HfZrTiN3 (P21/m)

This crystal was modelled from HfZrTiN3 (P2/m; itself made from HfN by substitution) by rearranging the Zr and Hf atoms into a pattern of space group P21/m.

Structure relaxed by r2SCAN in the program VASP. Relaxed separately: the machine-learned potential PET-MAD-S 1.6.

Computing times, on virtual CPUs of a shared Intel Xeon server
Method | k-points | One run
r2SCAN (VASP) | 6×10×4 | not given
r2SCAN (GPAW) | 6×10×4 | 17 min on 8 CPUs
LAK (VASP) | 6×10×4 | not given
PET-MAD-S 1.6 | n/a | under 1 s on 1 CPU
One run is the wall time to compute the 12-atom cell from scratch, at fixed geometry with those k-points, plus any analysis of its bands, orbitals and charges, which differs between methods.

The density of states is a broadened average over interpolated bands, and can be 20% or more from the value at the Fermi level itself.

Property | r2SCAN | PET-MAD-S 1.6
Formation energy (eV/atom) | −1.961 | −1.942
Volume per atom (Å³) | 11.07 | 11.13
Bulk modulus (GPa) | n/a | 223
Density of states within 0.4 eV of E_F (states/eV per atom) | 0.34 | n/a

It has no band gap in r2SCAN, and the states at the Fermi level are mainly Ti d and Zr d.

At 0 K, PET-MAD-S 1.6 finds no imaginary vibration in a supercell of 48 atoms.

The crystal is monoclinic (P21/m). Its primitive cell in extended XYZ format, in Å:
12
Lattice="-5.4909 -0.0031 -0.0097 0.0018 -3.1549 0 0.0012 0 7.6701" pbc="T T T"
N -1.771 -0.001 1.217
N -0.033 0 3.822
N -3.595 -0.002 6.486
N -4.579 -1.58 1.185
N -2.65 -1.579 3.859
N -0.913 -1.578 6.464
Ti -5.431 -0.003 7.655
Ti -2.743 -1.579 0.017
Zr -3.637 -0.002 2.502
Zr -4.537 -1.58 5.17
Hf -1.802 -0.001 5.193
Hf -0.881 -1.578 2.489